Crystal record: BiSc2N3 (Immm)

This crystal was built from YSc2N3 (Immm; itself made from ScN by substitution) by replacing Y by Bi.

Method
VASP relaxed the cell in PBE, with PBE PAW potentials (N, Sc_sv, Bi_d), a 520 eV cutoff, Gaussian smearing of 0.02 eV. That geometry also served for the hybrid HSE06 (VASP). A copy was also relaxed with the machine-learned potential PET-MAD-S 1.6+D3(BJ).

Computing times, on virtual CPUs of a shared server
Method | k-points | One run
PBE (VASP) | 8×8×8 | 2.1 min on 1 CPU
HSE06 (VASP) | 4×4×4 | 4 min on 8 CPUs
PET-MAD-S 1.6+D3(BJ) | n/a | under 1 s on 1 CPU
One run is the wall time to compute the 6-atom cell from scratch, at fixed geometry with those k-points, plus any analysis of its bands, orbitals and charges, which differs between methods.

Spin-orbit coupling is left out of the properties listed below, though the crystal holds Bi.

Structure
The crystal is orthorhombic, Immm (No. 71), with a = 3.306 Å, b = 4.805 Å, c = 10.133 Å. Its sites are N 4j (0, 1/2, 0.1891), 2b (1/2, 0, 0); Sc 4i (0, 0, 0.1693); Bi 2c (0, 0, 1/2). Sc has 6 N at 2.19 to 2.41 Å; Bi has 6 N at 2.40 to 2.53 Å.

Properties
Property | PBE | HSE06 | PET-MAD-S 1.6+D3(BJ)
Band gap (eV) | 0.51 | 1.17 | n/a
Formation energy (eV/atom) | −0.883 | n/a | −1.189
Volume per atom (Å³) | 13.42 | n/a | 12.92
Bulk modulus (GPa) | 163 | n/a | 175
Harmonic-mean electron mass (m_e) | 0.715 | n/a | n/a
Harmonic-mean hole mass (m_e) | 0.21 | n/a | n/a
Shear modulus (GPa) | 99 | n/a | 117
Highest TO phonon at Γ (cm⁻¹) | 490 | n/a | 504

In PBE the gap is indirect; the valence edge is mainly N p and Bi s; the conduction edge is mainly Sc d.

Stability
At 0 K, PBE finds it unstable, with imaginary vibration at the zone centre (down to 69i cm⁻¹).